Trigonal PtSnNb2Se8 from first principles

This crystal was built from PtSnV2Se8 (P3m1; itself made from SnSe2 by substitution) by replacing V by Nb.

The geometry is from rev-vdW-DF2 (VASP, 500 eV cutoff) under symmetry constraints.

Computing times, on virtual CPUs of a shared server
Method | k-points | One run
rev-vdW-DF2 (VASP) | 10×10×2 | 3 min on 12 CPUs
HSE06 (VASP) | 6×6×1 | 16 min on 12 CPUs
One run is the wall time to compute the 12-atom cell from scratch, at fixed geometry with those k-points, plus any analysis of its bands, orbitals and charges, which differs between methods.

The density of states is a broadened average over interpolated bands, and can be 20% or more from the value at the Fermi level itself.

The crystal is trigonal (P3m1). Its primitive cell in fractional coordinates:
a, b, c = 3.646, 3.646, 23.934 Å; α, β, γ = 90°, 90°, 120°
Nb 0 0 0.9943
Nb 0 0 0.2473
Se 0.6667 0.3333 0.1806
Se 0.3333 0.6667 0.0611
Se 0.6667 0.3333 0.4342
Se 0.3333 0.6667 0.314
Se 0.6667 0.3333 0.6969
Se 0.3333 0.6667 0.5741
Se 0.6667 0.3333 0.9276
Se 0.3333 0.6667 0.8113
Sn 0 0 0.5041
Pt 0 0 0.7543

Property | rev-vdW-DF2
Formation energy (eV/atom) | −0.556
Volume per atom (Å³) | 22.96
Density of states within 0.4 eV of E_F (states/eV per atom) | 0.39

It has no band gap in rev-vdW-DF2, and the states at the Fermi level are mainly Nb d and Se p.